Relaxed structures: CoNi2Cu2Al5

In CoNi2Cu2Al5, one Cu atom in 8 (next to 8 Al, 5 Cu and 1 Ni) was replaced by Mn or Zn. All runs used one cell of 40 atoms, in which the atoms and the lattice relaxed.

Mn substituting for Cu (next to 8 Al, 5 Cu and 1 Ni) in CoNi2Cu2Al5 (P4mm), 1 in 8, spin-polarized, relaxed in r2SCAN:
{"group": "I4mm", "cell": {"a": 5.76, "c": 29.318}, "sites": [["Al", "8c", 0.2456, 0.2456, 0.6558], ["Al", "8c", 0.2481, 0.2481, 0.2522], ["Al", "8c", 0.2483, 0.2483, 0.5492], ["Al", "8c", 0.2498, 0.2498, 0.8496], ["Al", "8c", 0.2499, 0.2499, 0.9431], ["Co", "2a", 0, 0, 0.3973], ["Co", "2a", 0, 0, 0.8974], ["Co", "4b", 0, 0.5, 0.3974], ["Cu", "2a", 0, 0, 0.1025], ["Cu", "2a", 0, 0, 0.4967], ["Cu", "2a", 0, 0, 0.9977], ["Cu", "4b", 0, 0.5, 0.1025], ["Cu", "4b", 0, 0.5, 0.4953], ["Mn", "2a", 0, 0, 0.601], ["Ni", "2a", 0, 0, 0.2007], ["Ni", "2a", 0, 0, 0.3008], ["Ni", "2a", 0, 0, 0.7049], ["Ni", "2a", 0, 0, 0.8001], ["Ni", "4b", 0, 0.5, 0.2044], ["Ni", "4b", 0, 0.5, 0.3009]]}

Mn substituting for Cu (next to 8 Al, 5 Cu and 1 Ni) in CoNi2Cu2Al5 (P4mm), 1 in 8, spin-polarized, relaxed in PBEsol:
{"group": "I4mm", "cell": {"a": 5.725, "c": 29.414}, "sites": [["Al", "8c", 0.2444, 0.2444, 0.6548], ["Al", "8c", 0.2468, 0.2468, 0.5501], ["Al", "8c", 0.2479, 0.2479, 0.2519], ["Al", "8c", 0.2495, 0.2495, 0.8495], ["Al", "8c", 0.2496, 0.2496, 0.4437], ["Co", "2a", 0, 0, 0.3972], ["Co", "2a", 0, 0, 0.8979], ["Co", "4b", 0, 0.5, 0.3975], ["Cu", "2a", 0, 0, 0.1024], ["Cu", "2a", 0, 0, 0.4976], ["Cu", "2a", 0, 0, 0.9986], ["Cu", "4b", 0, 0.5, 0.1024], ["Cu", "4b", 0, 0.5, 0.4958], ["Mn", "2a", 0, 0, 0.6013], ["Ni", "2a", 0, 0, 0.1993], ["Ni", "2a", 0, 0, 0.3009], ["Ni", "2a", 0, 0, 0.7037], ["Ni", "2a", 0, 0, 0.8], ["Ni", "4b", 0, 0.5, 0.204], ["Ni", "4b", 0, 0.5, 0.301]]}

Zn substituting for Cu (next to 8 Al, 5 Cu and 1 Ni) in CoNi2Cu2Al5 (P4mm), 1 in 8, spin-polarized, relaxed in r2SCAN:
{"group": "I4mm", "cell": {"a": 5.783, "c": 29.265}, "sites": [["Al", "8c", 0.2449, 0.2449, 0.157], ["Al", "8c", 0.2478, 0.2478, 0.048], ["Al", "8c", 0.2486, 0.2486, 0.7527], ["Al", "8c", 0.2499, 0.2499, 0.3497], ["Al", "8c", 0.2499, 0.2499, 0.4429], ["Co", "2a", 0, 0, 0.3977], ["Co", "2a", 0, 0, 0.8977], ["Co", "4b", 0, 0.5, 0.3977], ["Cu", "2a", 0, 0, 0.1012], ["Cu", "2a", 0, 0, 0.4963], ["Cu", "2a", 0, 0, 0.9957], ["Cu", "4b", 0, 0.5, 0.1018], ["Cu", "4b", 0, 0.5, 0.4963], ["Ni", "2a", 0, 0, 0.2049], ["Ni", "2a", 0, 0, 0.3008], ["Ni", "2a", 0, 0, 0.7014], ["Ni", "2a", 0, 0, 0.801], ["Ni", "4b", 0, 0.5, 0.203], ["Ni", "4b", 0, 0.5, 0.3008], ["Zn", "2a", 0, 0, 0.6033]]}

Zn substituting for Cu (next to 8 Al, 5 Cu and 1 Ni) in CoNi2Cu2Al5 (P4mm), 1 in 8, spin-polarized, relaxed in PBEsol:
{"group": "I4mm", "cell": {"a": 5.753, "c": 29.448}, "sites": [["Al", "8c", 0.2446, 0.2446, 0.1571], ["Al", "8c", 0.2479, 0.2479, 0.0478], ["Al", "8c", 0.2485, 0.2485, 0.7529], ["Al", "8c", 0.2499, 0.2499, 0.3495], ["Al", "8c", 0.2499, 0.2499, 0.9427], ["Co", "2a", 0, 0, 0.3976], ["Co", "2a", 0, 0, 0.8975], ["Co", "4b", 0, 0.5, 0.3976], ["Cu", "2a", 0, 0, 0.1011], ["Cu", "2a", 0, 0, 0.496], ["Cu", "2a", 0, 0, 0.9954], ["Cu", "4b", 0, 0.5, 0.1018], ["Cu", "4b", 0, 0.5, 0.496], ["Ni", "2a", 0, 0, 0.2054], ["Ni", "2a", 0, 0, 0.3011], ["Ni", "2a", 0, 0, 0.7015], ["Ni", "2a", 0, 0, 0.8014], ["Ni", "4b", 0, 0.5, 0.2033], ["Ni", "4b", 0, 0.5, 0.3011], ["Zn", "2a", 0, 0, 0.6033]]}
